Relaxed structures: Si5CGe4

In Si5CGe4, one Si atom in 15 (next to 1 C) was replaced by B or V. All runs used one cell of 30 atoms, in which the atoms and the lattice relaxed.

B substituting for Si (next to 1 C) in Si5CGe4 (I-4), 1 in 15, relaxed in r2SCAN:
30
Lattice="-8.2796 -0.0084 0.003 -0.0084 -8.2726 -0.0068 4.1327 -4.1256 7.8773" pbc="T T T"
Si -4.203 -4.156 0.044
Si -2.714 -0.693 0.228
Si -5.627 -7.551 0.258
C -4.164 -8.29 1.307
Ge -2.395 -4.991 1.311
Ge -0.833 -1.719 1.288
Ge -7.367 -6.367 1.445
Ge -5.976 -3.453 1.463
Si -3.519 -6.819 2.412
Si -4.85 -1.491 2.39
Si -0.003 -8.221 2.61
Si -1.373 -3.453 2.844
B 1.376 -4.805 2.882
Ge -5.202 -5.799 3.809
C 0.141 -4.198 3.84
Ge 1.744 -9.112 3.933
Ge -1.775 -7.404 3.937
Ge -3.256 -2.424 3.933
Si -0.661 -5.56 4.983
Si 0.733 -2.731 4.98
Si -4.169 -4.184 5.223
Si -2.706 -8.974 5.475
Si 2.683 -7.529 5.459
Ge -0.84 -10.041 6.529
C -4.142 -8.254 6.547
Ge 2.414 -11.546 6.574
Ge 0.825 -6.543 6.583
Ge -2.376 -4.986 6.553
Si 3.465 -9.684 7.665
Si -3.41 -6.846 7.664

B substituting for Si (next to 1 C) in Si5CGe4 (I-4), 1 in 15, relaxed in PBEsol:
30
Lattice="-8.2625 -0.0111 0.006 -0.0112 -8.2473 -0.0082 4.1199 -4.1103 7.8658" pbc="T T T"
Si -4.204 -4.146 0.052
Si -2.714 -0.685 0.234
Si -5.618 -7.53 0.274
C -4.159 -8.269 1.307
Ge -2.386 -4.979 1.311
Ge -0.829 -1.72 1.281
Ge -7.35 -6.329 1.451
Ge -5.978 -3.454 1.479
Si -3.527 -6.801 2.403
Si -4.837 -1.489 2.378
Si -0.008 -8.19 2.6
Si -1.364 -3.445 2.849
B 1.363 -4.782 2.886
Ge -5.212 -5.786 3.794
C 0.147 -4.189 3.829
Ge 1.743 -9.082 3.926
Ge -1.784 -7.38 3.933
Ge -3.25 -2.417 3.929
Si -0.657 -5.536 4.966
Si 0.726 -2.727 4.961
Si -4.166 -4.182 5.216
Si -2.707 -8.944 5.476
Si 2.678 -7.503 5.457
Ge -0.842 -10.021 6.518
C -4.137 -8.226 6.536
Ge -2.363 -4.968 6.546
Ge 2.401 -11.506 6.565
Ge 0.816 -6.521 6.575
Si 3.46 -9.646 7.644
Si -3.403 -6.829 7.646

V substituting for Si (next to 1 C) in Si5CGe4 (I-4), 1 in 15, spin-polarized, relaxed in r2SCAN:
30
Lattice="-8.3523 0.0448 0.0489 0.0447 -8.3981 0.0277 4.1518 -4.2478 7.9231" pbc="T T T"
Si -2.71 -0.707 0.233
Si -5.601 -7.663 0.255
C -4.134 -8.383 1.322
Ge -2.386 -5.056 1.336
Ge -5.902 -3.326 1.349
Ge -0.849 -1.767 1.34
Ge -7.34 -6.509 1.478
Si -3.39 -6.962 2.405
Si -4.898 -1.43 2.385
Si 0.079 -8.379 2.662
Si -1.5 -3.468 2.907
V 1.502 -4.753 3.13
Ge -5.014 -6.138 3.944
Ge 1.801 -9.312 3.973
Ge -1.719 -7.574 3.982
Ge -3.382 -2.412 3.959
C -0.162 -4.153 4.081
Si -0.744 -5.676 5.081
Si 0.661 -2.732 5.094
Si -4.273 -4.218 5.228
Si 2.762 -7.774 5.546
Si -2.72 -9.121 5.557
Ge 2.447 -11.772 6.65
Ge 0.882 -6.652 6.584
Ge -2.499 -5.095 6.612
Ge -0.86 -10.158 6.662
C -4.156 -8.427 6.687
Si 3.538 -9.915 7.761
Si -3.481 -6.958 7.756
Si 0.022 -8.389 7.939

V substituting for Si (next to 1 C) in Si5CGe4 (I-4), 1 in 15, spin-polarized, relaxed in PBEsol:
30
Lattice="-8.3062 0.0531 0.0589 0.0529 -8.3898 0.045 4.1234 -4.2641 7.8982" pbc="T T T"
Si -2.7 -0.703 0.234
Si -5.594 -7.646 0.284
C -4.117 -8.376 1.314
Ge -2.362 -5.053 1.337
Ge -0.836 -1.756 1.337
Ge -5.89 -3.351 1.381
Ge -7.243 -6.4 1.577
Si -3.364 -6.97 2.387
Si -4.867 -1.43 2.352
Si 0.108 -8.346 2.663
Si -1.475 -3.465 2.902
V 1.563 -4.683 3.253
Ge -5.027 -6.218 3.916
Ge -3.367 -2.409 3.936
Ge 1.811 -9.326 3.968
Ge -1.713 -7.589 3.98
C -0.159 -4.165 4.073
Si -0.746 -5.681 5.056
Si 0.653 -2.736 5.081
Si -4.309 -4.23 5.157
Si -2.713 -9.121 5.564
Si 2.751 -7.81 5.564
Ge 0.871 -6.658 6.56
Ge -2.523 -5.101 6.573
Ge 2.44 -11.772 6.657
Ge -0.865 -10.169 6.662
C -4.128 -8.441 6.698
Si -3.466 -6.968 7.74
Si 3.556 -9.93 7.768
Si 0.016 -8.39 7.926
